Relaxed structures: Mg3CdS4

One point defect at a time was put into Mg3CdS4: S vacancy (next to 6 Mg); S interstitial; Li interstitial. The perfect cell has 32 atoms. Its lattice was held, and the atoms relaxed.

A neutral S vacancy (next to 6 Mg) in Mg3CdS4 (Pm-3m), 32-atom cell, relaxed in PBE (VASP):
{"group": "Im-3m", "cell": {"a": 10.623}, "sites": [["Cd", "8c", 0.25, 0.25, 0.25], ["Mg", "12d", 0, 0.25, 0.5], ["Mg", "12e", 0, 0, 0.2496], ["S", "6b", 0, 0, 0.5], ["S", "24h", 0, 0.2488, 0.2488]]}

A neutral S interstitial in Mg3CdS4 (Pm-3m), 32-atom cell, relaxed in PBE (VASP):
{"group": "R-3m", "cell": {"a": 15.023, "c": 9.2}, "sites": [["Cd", "3a", 0, 0, 0], ["Cd", "9e", 0, 0.5, 0], ["Mg", "18f", 0, 0.2507, 0], ["Mg", "18h", 0.0903, 0.1805, 0.6778], ["S", "6c", 0, 0, 0.3902], ["S", "9d", 0, 0.5, 0.5], ["S", "18g", 0, 0.2477, 0.5], ["S", "18h", 0.0875, 0.1749, 0.1531]]}

A neutral Li interstitial in Mg3CdS4 (Pm-3m), 32-atom cell, relaxed in PBE (VASP):
{"group": "R3m", "cell": {"a": 15.023, "c": 9.2}, "sites": [["Cd", "3a", 0, 0, 0.7784], ["Cd", "9b", 0.1693, 0.3386, 0.0822], ["Li", "3a", 0, 0, 0.5048], ["Mg", "9b", 0.094, 0.1881, 0.404], ["Mg", "9b", 0.1671, 0.0835, 0.0861], ["Mg", "18c", 0.0019, 0.249, 0.7494], ["S", "3a", 0, 0, 0.2528], ["S", "9b", 0.085, 0.17, 0.9216], ["S", "9b", 0.1649, 0.0824, 0.5845], ["S", "9b", 0.168, 0.336, 0.5835], ["S", "18c", 0.0005, 0.2527, 0.247]]}
